Relaxed structures: Cu2ZnSnSe3Te

In Cu2ZnSnSe3Te, every Sn atom was replaced by Ge, Zr, Hf or Pb. Each began in the structure of Cu2ZnSnSe3Te, and the atoms and the lattice relaxed within its symmetry.

Cu2ZnSnSe3Te (Cm), relaxed in PBEsol (VASP):
{"group": "Cm", "cell": {"a": 8.186, "b": 8.14, "c": 7.053, "beta": 125.3}, "sites": [["Cu", "4b", 0.0013, 0.2366, 0.001], ["Se", "2a", 0.3659, 0.5, 0.7577], ["Se", "4b", 0.3593, 0.241, 0.2163], ["Sn", "2a", 0.4824, 0.5, 0.4845], ["Te", "2a", 0.3962, 0, 0.7681], ["Zn", "2a", 0.4986, 0, 0.4777]]}

Cu2ZnGeSe3Te (Cm), relaxed in PBEsol (VASP):
{"group": "Cm", "cell": {"a": 8.052, "b": 7.993, "c": 6.906, "beta": 125.24}, "sites": [["Cu", "4b", 0.4967, 0.2647, 0.9981], ["Ge", "2a", 0.0178, 0, 0.5159], ["Se", "2a", 0.1279, 0, 0.2548], ["Se", "4b", 0.1361, 0.2456, 0.7743], ["Te", "2a", 0.1222, 0.5, 0.2403], ["Zn", "2a", 0.0022, 0.5, 0.5217]]}

Cu2ZnGeSe3Te (Cm), held on the lattice of Cu2ZnSnSe3Te, relaxed in PBEsol (VASP):
{"group": "Cm", "cell": {"a": 8.186, "b": 8.14, "c": 7.053, "beta": 125.3}, "sites": [["Cu", "4b", 0.0018, 0.2364, 0.001], ["Ge", "2a", 0.4821, 0.5, 0.4835], ["Se", "2a", 0.3741, 0.5, 0.7458], ["Se", "4b", 0.364, 0.2549, 0.2263], ["Te", "2a", 0.3775, 0, 0.7591], ["Zn", "2a", 0.499, 0, 0.4796]]}
